Crystal record: ZnSc2S2Se2 (Cmm2)

ZnSc2S2Se2 was built from ZnAl2S2Se2 (Cmm2; itself made from ZnGa2S4 by substitution) by replacing Al by Sc.

Method
Structure relaxed by LDA in the program VASP. Also run on that structure: the hybrid HSEsol (VASP) and r2SCAN (GPAW). Relaxed separately: the machine-learned potential SevenNet-0+D3(BJ).

Computing times, on virtual CPUs of a shared server
Method | k-points | One run
LDA (VASP) | 5×5×5 | not given
r2SCAN (GPAW) | 5×5×5 | 29 min on 2 CPUs
HSEsol (VASP) | 3×3×3 | not given
SevenNet-0+D3(BJ) | n/a | under 1 s on 1 CPU
One run is the wall time to compute the 7-atom cell from scratch, at fixed geometry with those k-points, plus any analysis of its bands, orbitals and charges, which differs between methods.

The formation energy's elemental references include the S8 molecule.

Structure
The crystal is orthorhombic (Cmm2). Its primitive cell in POSCAR format:
ZnSc2S2Se2
1.0
4.0389 -4.0071 0
4.0389 4.0071 0
0 0 5.2831
Sc S Zn Se
2 2 1 2
Direct
0.5 0 0.5126
0 0.5 0.5126
0.2441 0.2441 0.7668
0.7559 0.7559 0.7668
0 0 0.9983
0.2654 0.7346 0.2214
0.7346 0.2654 0.2214

Sc has 2 S at 2.41 and 2 Se at 2.54 Å; Zn has 2 S at 2.32 and 2 Se at 2.43 Å.

Properties
Property | Method and value
Band gap (eV) | LDA gives 1.64, HSEsol gives 2.83, r2SCAN gives 2.22
Formation energy (eV/atom) | LDA gives −1.281, SevenNet-0+D3(BJ) gives −1.310
Volume per atom (Å³) | LDA gives 24.43, SevenNet-0+D3(BJ) gives 25.67
Bulk modulus (GPa) | LDA gives 37, SevenNet-0+D3(BJ) gives 38
Harmonic-mean electron mass (m_e) | LDA gives 0.386
Harmonic-mean hole mass (m_e) | LDA gives 1.14

In LDA the gap is indirect; the valence edge is mainly Se p; the conduction edge is mainly Sc d and Zn s. LDA in the program GPAW has no result, as it didn't converge within the allowed steps.

Stability
At 0 K, LDA finds no imaginary vibration at the zone centre.